Crystal record: Lu2CrAl3 (P63/mmc)

The starting structure is that of Lu2CoAl3 (P63/mmc), with Co replaced by Cr.

Method
VASP relaxed the atoms and the lattice in PBE, with PBE PAW potentials (Al, Cr_pv, Lu_3), a 520 eV cutoff, Gaussian smearing of 0.1 eV and 6×6×3 k-points along the computed cell's own vectors. The spins are collinear and spin–orbit coupling is left out, so no moment has an orbital part. An atom's moment is the part within a sphere round it, so the atoms' moments needn't add up to the cell's. In a test, such moments on V to Ni lay typically 0.2 to 0.4 μB from measured ordered moments. In a test, a search of spin orders like the one below ended with antiparallel spins for three in four known antiferromagnets, and with parallel ones for seven in eight ferromagnets.

Computing times, on virtual CPUs of a shared server
Method | k-points | Work | Runs | Total CPU time
PBE (VASP) | 6×6×3 | 1 cell of 12 atoms, relaxed | 6 | 2.8 h
A total includes any relaxation, mostly from another method's geometry, and further runs for band edges, spin states, other properties or references, whose cells and meshes can differ.

The PBE formation energy is against the pure elements, each relaxed by the same method, and has no fitted corrections. In a test on known compounds, such values lay typically 0.05 eV per atom from measured enthalpies, and over 0.18 in one case of ten. It doesn't show whether the crystal is stable against other compounds.

Results
Net spin moment of the 12-atom cell: PBE gives 5.49 μB
Formation energy: PBE gives −0.360 eV/atom
Volume: PBE gives 19.14 Å³ per atom

In PBE the state given has parallel spins, and no gap or one of under 0.1 eV. Its spins started with sizes of 3 μB on Cr. The crystal was first relaxed from a start with parallel spins, and two other patterns of signs were then tried at that geometry. The first state is the one given. The nearest other had antiparallel spins that cancel, and lay 37 meV per atom of Cr above it. An order that wasn't tried may lie lower. The relaxation kept the symmetry of the atoms and their starting spins. Any distortions of under 0.02 Å were then averaged out.

Structure
The crystal is hexagonal (P63/mmc). Its 12-atom cell in fractional coordinates:
a, b, c = 5.511, 5.511, 8.734 Å; α, β, γ = 90°, 90°, 120°
Al 0.8338 0.6677 0.25
Al 0.1662 0.8338 0.75
Al 0.6677 0.8338 0.75
Al 0.3323 0.1662 0.25
Al 0.8338 0.1662 0.25
Al 0.1662 0.3323 0.75
Cr 0 0 0
Cr 0 0 0.5
Lu 0.6667 0.3333 0.9435
Lu 0.3333 0.6667 0.4435
Lu 0.3333 0.6667 0.0565
Lu 0.6667 0.3333 0.5565

Spin moments in μB, in the same order of atoms:
PBE: −0.02 −0.02 −0.02 −0.02 −0.02 −0.02 2.71 2.71 −0.06 −0.06 −0.06 −0.06